Relaxed structures: GaAl2N3

Hydrostatic pressure was applied to GaAl2N3. The atoms and the lattice relaxed at each pressure.

GaAl2N3 (P-3m1), relaxed in MS-PBEl (VASP):
{"group": "P-3m1", "cell": {"a": 2.915, "c": 7.148}, "sites": [["Al", "2d", "1/3", "2/3", 0.8365], ["Ga", "1b", 0, 0, 0.5], ["N", "1a", 0, 0, 0], ["N", "2d", "1/3", "2/3", 0.3239]]}

GaAl2N3 (P-3m1), at 2 GPa, relaxed in r2SCAN (VASP):
{"group": "P-3m1", "cell": {"a": 2.891, "c": 7.089}, "sites": [["Al", "2d", "1/3", "2/3", 0.8365], ["Ga", "1b", 0, 0, 0.5], ["N", "1a", 0, 0, 0], ["N", "2d", "1/3", "2/3", 0.3243]]}

GaAl2N3 (P-3m1), at 2 GPa, relaxed in PBEsol (Quantum ESPRESSO):
{"group": "P-3m1", "cell": {"a": 2.897, "c": 7.102}, "sites": [["Al", "2d", "1/3", "2/3", 0.8363], ["Ga", "1b", 0, 0, 0.5], ["N", "1a", 0, 0, 0], ["N", "2d", "1/3", "2/3", 0.3248]]}

GaAl2N3 (P-3m1), at 2 GPa, relaxed in LDA (VASP):
{"group": "P-3m1", "cell": {"a": 2.875, "c": 7.045}, "sites": [["Al", "2d", "1/3", "2/3", 0.8363], ["Ga", "1b", 0, 0, 0.5], ["N", "1a", 0, 0, 0], ["N", "2d", "1/3", "2/3", 0.325]]}

GaAl2N3 (P-3m1), at 2 GPa, relaxed in MS-PBEl (VASP):
{"group": "P-3m1", "cell": {"a": 2.908, "c": 7.128}, "sites": [["Al", "2d", "1/3", "2/3", 0.8365], ["Ga", "1b", 0, 0, 0.5], ["N", "1a", 0, 0, 0], ["N", "2d", "1/3", "2/3", 0.3239]]}

GaAl2N3 (P-3m1), at 4 GPa, relaxed in LDA (VASP):
{"group": "P-3m1", "cell": {"a": 2.868, "c": 7.028}, "sites": [["Al", "2d", "1/3", "2/3", 0.8363], ["Ga", "1b", 0, 0, 0.5], ["N", "1a", 0, 0, 0], ["N", "2d", "1/3", "2/3", 0.325]]}

GaAl2N3 (P-3m1), at 4 GPa, relaxed in MS-PBEl (VASP):
{"group": "P-3m1", "cell": {"a": 2.9, "c": 7.109}, "sites": [["Al", "2d", "1/3", "2/3", 0.8365], ["Ga", "1b", 0, 0, 0.5], ["N", "1a", 0, 0, 0], ["N", "2d", "1/3", "2/3", 0.3239]]}

GaAl2N3 (P-3m1), at 6 GPa, relaxed in r2SCAN (VASP):
{"group": "P-3m1", "cell": {"a": 2.878, "c": 7.056}, "sites": [["Al", "2d", "1/3", "2/3", 0.8366], ["Ga", "1b", 0, 0, 0.5], ["N", "1a", 0, 0, 0], ["N", "2d", "1/3", "2/3", 0.3243]]}

GaAl2N3 (P-3m1), at 6 GPa, relaxed in PBEsol (Quantum ESPRESSO):
{"group": "P-3m1", "cell": {"a": 2.883, "c": 7.067}, "sites": [["Al", "2d", "1/3", "2/3", 0.8364], ["Ga", "1b", 0, 0, 0.5], ["N", "1a", 0, 0, 0], ["N", "2d", "1/3", "2/3", 0.3247]]}

GaAl2N3 (P-3m1), at 6 GPa, relaxed in LDA (VASP):
{"group": "P-3m1", "cell": {"a": 2.861, "c": 7.012}, "sites": [["Al", "2d", "1/3", "2/3", 0.8363], ["Ga", "1b", 0, 0, 0.5], ["N", "1a", 0, 0, 0], ["N", "2d", "1/3", "2/3", 0.325]]}

GaAl2N3 (P-3m1), at 6 GPa, relaxed in MS-PBEl (VASP):
{"group": "P-3m1", "cell": {"a": 2.892, "c": 7.09}, "sites": [["Al", "2d", "1/3", "2/3", 0.8365], ["Ga", "1b", 0, 0, 0.5], ["N", "1a", 0, 0, 0], ["N", "2d", "1/3", "2/3", 0.3239]]}

GaAl2N3 (P-3m1), at 8 GPa, relaxed in LDA (VASP):
{"group": "P-3m1", "cell": {"a": 2.855, "c": 6.996}, "sites": [["Al", "2d", "1/3", "2/3", 0.8363], ["Ga", "1b", 0, 0, 0.5], ["N", "1a", 0, 0, 0], ["N", "2d", "1/3", "2/3", 0.3249]]}

GaAl2N3 (P-3m1), at 8 GPa, relaxed in MS-PBEl (VASP):
{"group": "P-3m1", "cell": {"a": 2.884, "c": 7.071}, "sites": [["Al", "2d", "1/3", "2/3", 0.8365], ["Ga", "1b", 0, 0, 0.5], ["N", "1a", 0, 0, 0], ["N", "2d", "1/3", "2/3", 0.3239]]}
